Orthorhombic NbVMoSi from first principles

NbVMoSi was modelled from V2MoSi (P42/mmc) by replacing 50% of the V by Nb in an ordered pattern.

Method
r2SCAN: meta-GGA DFT, gave the structure
HSE06: hybrid DFT, relaxed for itself
PET-OMat-S: machine-learned potential, relaxed for itself

Computing times, on virtual CPUs of a shared Intel Xeon server
Method | k-points | One run
r2SCAN | 8×8×8 | 2.2 min on 2 CPUs
r2SCAN+SOC | 8×8×8 | 3.8 min on 4 CPUs
HSE06 | 7×7×7 | 2.7 min on 6 CPUs
PET-OMat-S | n/a | under 1 s on 1 CPU
PBEsol+DMFT (w2dynamics) | 8×8×8 | not given
One run is the wall time to compute the 8-atom cell from scratch, at fixed geometry with those k-points, plus any analysis of its bands, orbitals and charges, which differs between methods. DMFT's k-points and times are for primitive cells, which can have fewer atoms, and one run covers its bands and all the iterations of its loop.

HSE06 tends to make a metal's bands too wide and its moments too large, so a GGA is often nearer to measurement. The density of states is a broadened average over interpolated bands, and can be 20% or more from the value at the Fermi level itself.

Structure
data_NbVMoSi
_symmetry_space_group_name_H-M 'Ama2'
_symmetry_Int_Tables_number 40
_cell_length_a 4.95
_cell_length_b 6.879
_cell_length_c 6.873
_cell_angle_alpha 90
_cell_angle_beta 90
_cell_angle_gamma 90
loop_
_atom_site_label
_atom_site_fract_x
_atom_site_fract_y
_atom_site_fract_z
Si1 0.25 0.2564 0.2485
Nb1 0.75 0.1263 0.1258
V1 0.25 0.1241 0.8756
Mo1 0 0 0.5

Properties
Property | r2SCAN | HSE06 | PET-OMat-S
Formation energy (eV/atom) | −0.448 | −0.490 | −0.381
Volume per atom (Å³) | 14.63 | 14.46 | 14.87
Bulk modulus (GPa) | 219 | 226 | 191
Density of states within 0.4 eV of E_F (states/eV per atom) | 0.70 | 0.45 | n/a
Shear modulus (GPa) | 118 | 121 | 97
Debye temperature from elasticity (K) | 535 | 539 | 487

It has no band gap in r2SCAN, and the states at the Fermi level are mainly V d, Nb d and Mo d. It has none in HSE06 either. Dynamical mean-field theory (PBEsol+DMFT in w2dynamics; U = 3.2 eV and J = 0.53 eV on Mo d; U = 3 eV and J = 0.48 eV on Nb d; U = 4.9 eV and J = 0.64 eV on V d) describes the paramagnet at 600 K. Such results depend on U and J. The paramagnet is a Fermi liquid. It has a mass enhancement of 1.2 and no large unscreened d moment.

Stability
At 0 K, PBEsol in a DFT program finds no imaginary vibration at the zone centre. Its r2SCAN energy of mixing from V2MoSi and Nb2MoSi in the P42/mmc structure is +15 meV/atom.